Monoclinic NbW2Co from first principles

This crystal was derived from TiW2Mo (P2/m; itself made from TaW by substitution) by replacing Ti by Nb, then replacing Mo by Co.

PBE: plane-wave DFT (VASP), gave the structure
PET-OMat-S: machine-learned potential, relaxed for itself
revTPSS: meta-GGA DFT (VASP), at the PBE geometry

Computing times, on virtual CPUs of a shared server
Method | k-points | One run
PBE (VASP) | 14×8×7 | 6.3 min on 2 CPUs
revTPSS (VASP) | 14×8×7 | 10 min on 8 CPUs
PET-OMat-S | n/a | under 1 s on 1 CPU
One run is the wall time to compute the 4-atom cell from scratch, at fixed geometry with those k-points, plus any analysis of its bands, orbitals and charges, which differs between methods.

The density of states is a broadened average over interpolated bands, and can be 20% or more from the value at the Fermi level itself. The Fermi velocity is from interpolated bands, which at times puts it 10 to 20% too low. Bulk NbW2Co was computed with parallel spins. At its relaxed geometry under PBE, the lower of two antiparallel starts ends about 25 meV per magnetic atom lower, so the moment, gap and stability given are not the ground state's.

Formation energy (eV/atom): PBE gives 0.154, PET-OMat-S gives 0.173
Spin moment per atom (μB): PBE gives 0.37, revTPSS gives 0.45
Volume per atom (Å³): PBE gives 15.44, PET-OMat-S gives 15.52
Bulk modulus (GPa): PET-OMat-S gives 221
Density of states at E_F (states/eV per atom): PBE gives 1.00, revTPSS gives 0.89
Mean Fermi velocity (10⁵ m/s): PBE gives 3.3, revTPSS gives 3.6

It has no band gap in PBE, and the states at the Fermi level are mainly Co d and W d. Local-orbital PBE in the program CP2K has no result, as it failed a test of convergence.

At 0 K, PET-OMat-S finds no imaginary vibration in a supercell of 64 atoms. In PBE it is unstable against its elements.

The crystal is monoclinic (P2/m). Its primitive cell in extended XYZ format, in Å:
4
Lattice="2.7141 0 0.013 0 4.4826 0 -0.8291 0 5.0719" pbc="T T T"
Nb 0.942 0 2.542
Co 0 0 0
W 1.842 2.241 1.259
W 0.043 2.241 3.825